Relaxed structures: Hf3TiO8

In Hf3TiO8, every Ti atom was replaced by Zr, Nb or Sn. Each began in the structure of Hf3TiO8, and the atoms and the lattice relaxed within its symmetry.

Hf3ZrO8 (Amm2), held on the lattice of Hf3TiO8, relaxed in r2SCAN (VASP):
{"group": "Amm2", "cell": {"a": 3.524, "b": 7.031, "c": 10.355}, "sites": [["Hf", "2b", 0.5, 0, 0.9993], ["Hf", "4d", 0, 0.2495, 0.2501], ["O", "2a", 0, 0, 0.1496], ["O", "2a", 0, 0, 0.3973], ["O", "2a", 0, 0, 0.6502], ["O", "2a", 0, 0, 0.9002], ["O", "4e", 0.5, 0.2475, 0.85], ["O", "4e", 0.5, 0.2482, 0.1014], ["Zr", "2b", 0.5, 0, 0.5005]]}
